Relaxed structures: TiSn3S8

Biaxial strain was applied to TiSn3S8 in the (11-20) plane. Positive strain is tensile. Indices refer to the conventional cell of the ordered crystal (R-3m). On the cubic axes of the simpler crystal in which Ti and Sn aren't told apart, (11-20) is of the type {110}. The atoms and the rest of the lattice relaxed, so that the only stress is the imposed one.

TiSn3S8 (R-3m), -2% biaxial strain in the (11-20) plane, relaxed in r2SCAN (VASP):
{"group": "C2/m", "cell": {"a": 12.163, "b": 7.464, "c": 7.073, "beta": 123.82}, "sites": [["S", "4i", 0.2422, 0.5, 0.7432], ["S", "4i", 0.2476, 0, 0.7477], ["S", "8j", 0.0022, 0.262, 0.7426], ["Sn", "2b", 0, 0.5, 0], ["Sn", "4f", 0.25, 0.25, 0.5], ["Ti", "2d", 0, 0.5, 0.5]]}

TiSn3S8 (R-3m), -2% biaxial strain in the (11-20) plane, relaxed in PBEsol (GPAW):
{"group": "C2/m", "cell": {"a": 11.997, "b": 7.41, "c": 6.988, "beta": 123.51}, "sites": [["S", "4i", 0.2426, 0.5, 0.7479], ["S", "4i", 0.2453, 0, 0.7496], ["S", "8j", 0.0046, 0.2596, 0.7433], ["Sn", "2b", 0, 0.5, 0], ["Sn", "4f", 0.25, 0.25, 0.5], ["Ti", "2d", 0, 0.5, 0.5]]}

TiSn3S8 (R-3m), -1% biaxial strain in the (11-20) plane, relaxed in r2SCAN (VASP):
{"group": "C2/m", "cell": {"a": 12.287, "b": 7.415, "c": 7.145, "beta": 123.82}, "sites": [["S", "4i", 0.2408, 0.5, 0.7406], ["S", "4i", 0.2493, 0, 0.7485], ["S", "8j", 0.0007, 0.2616, 0.741], ["Sn", "2b", 0, 0.5, 0], ["Sn", "4f", 0.25, 0.25, 0.5], ["Ti", "2d", 0, 0.5, 0.5]]}

TiSn3S8 (R-3m), -1% biaxial strain in the (11-20) plane, relaxed in PBEsol (GPAW):
{"group": "C2/m", "cell": {"a": 12.119, "b": 7.358, "c": 7.059, "beta": 123.51}, "sites": [["S", "4i", 0.2412, 0.5, 0.7452], ["S", "4i", 0.2472, 0, 0.7504], ["S", "8j", 0.0029, 0.2592, 0.7415], ["Sn", "2b", 0, 0.5, 0], ["Sn", "4f", 0.25, 0.25, 0.5], ["Ti", "2d", 0, 0.5, 0.5]]}

TiSn3S8 (R-3m), +1% biaxial strain in the (11-20) plane, relaxed in r2SCAN (VASP):
{"group": "C2/m", "cell": {"a": 12.535, "b": 7.332, "c": 7.29, "beta": 123.82}, "sites": [["S", "4i", 0.2381, 0.5, 0.7351], ["S", "4i", 0.2475, 0.5, 0.2506], ["S", "8j", 0.0022, 0.2612, 0.2621], ["Sn", "2b", 0, 0.5, 0], ["Sn", "4f", 0.25, 0.25, 0.5], ["Ti", "2d", 0, 0.5, 0.5]]}

TiSn3S8 (R-3m), +1% biaxial strain in the (11-20) plane, relaxed in PBEsol (GPAW):
{"group": "C2/m", "cell": {"a": 12.364, "b": 7.272, "c": 7.201, "beta": 123.51}, "sites": [["S", "4i", 0.2384, 0.5, 0.7395], ["S", "4i", 0.2494, 0.5, 0.2485], ["S", "8j", 0.0003, 0.2588, 0.2619], ["Sn", "2b", 0, 0.5, 0], ["Sn", "4f", 0.25, 0.25, 0.5], ["Ti", "2d", 0, 0.5, 0.5]]}

TiSn3S8 (R-3m), +2% biaxial strain in the (11-20) plane, relaxed in r2SCAN (VASP):
{"group": "C2/m", "cell": {"a": 12.659, "b": 7.297, "c": 7.362, "beta": 123.82}, "sites": [["S", "4i", 0.2368, 0.5, 0.7324], ["S", "4i", 0.246, 0.5, 0.2505], ["S", "8j", 0.0036, 0.2612, 0.2635], ["Sn", "2b", 0, 0.5, 0], ["Sn", "4f", 0.25, 0.25, 0.5], ["Ti", "2d", 0, 0.5, 0.5]]}

TiSn3S8 (R-3m), +2% biaxial strain in the (11-20) plane, relaxed in PBEsol (GPAW):
{"group": "C2/m", "cell": {"a": 12.487, "b": 7.236, "c": 7.273, "beta": 123.51}, "sites": [["S", "4i", 0.237, 0.5, 0.7367], ["S", "4i", 0.2478, 0.5, 0.2483], ["S", "8j", 0.0018, 0.2588, 0.2634], ["Sn", "2b", 0, 0.5, 0], ["Sn", "4f", 0.25, 0.25, 0.5], ["Ti", "2d", 0, 0.5, 0.5]]}

TiSn3S8 (R-3m), +2% biaxial strain in the (11-20) plane, other dimensions held, relaxed in r2SCAN (VASP):
{"group": "C2/m", "cell": {"a": 12.659, "b": 7.371, "c": 7.362, "beta": 123.82}, "sites": [["S", "4i", 0.2368, 0.5, 0.7314], ["S", "4i", 0.2461, 0.5, 0.2516], ["S", "8j", 0.0035, 0.2631, 0.2634], ["Sn", "2b", 0, 0.5, 0], ["Sn", "4f", 0.25, 0.25, 0.5], ["Ti", "2d", 0, 0.5, 0.5]]}

TiSn3S8 (R-3m), +2% biaxial strain in the (11-20) plane, other dimensions held, relaxed in PBEsol (GPAW):
{"group": "C2/m", "cell": {"a": 12.487, "b": 7.314, "c": 7.273, "beta": 123.51}, "sites": [["S", "4i", 0.237, 0.5, 0.7355], ["S", "4i", 0.2479, 0.5, 0.2495], ["S", "8j", 0.0017, 0.261, 0.2634], ["Sn", "2b", 0, 0.5, 0], ["Sn", "4f", 0.25, 0.25, 0.5], ["Ti", "2d", 0, 0.5, 0.5]]}
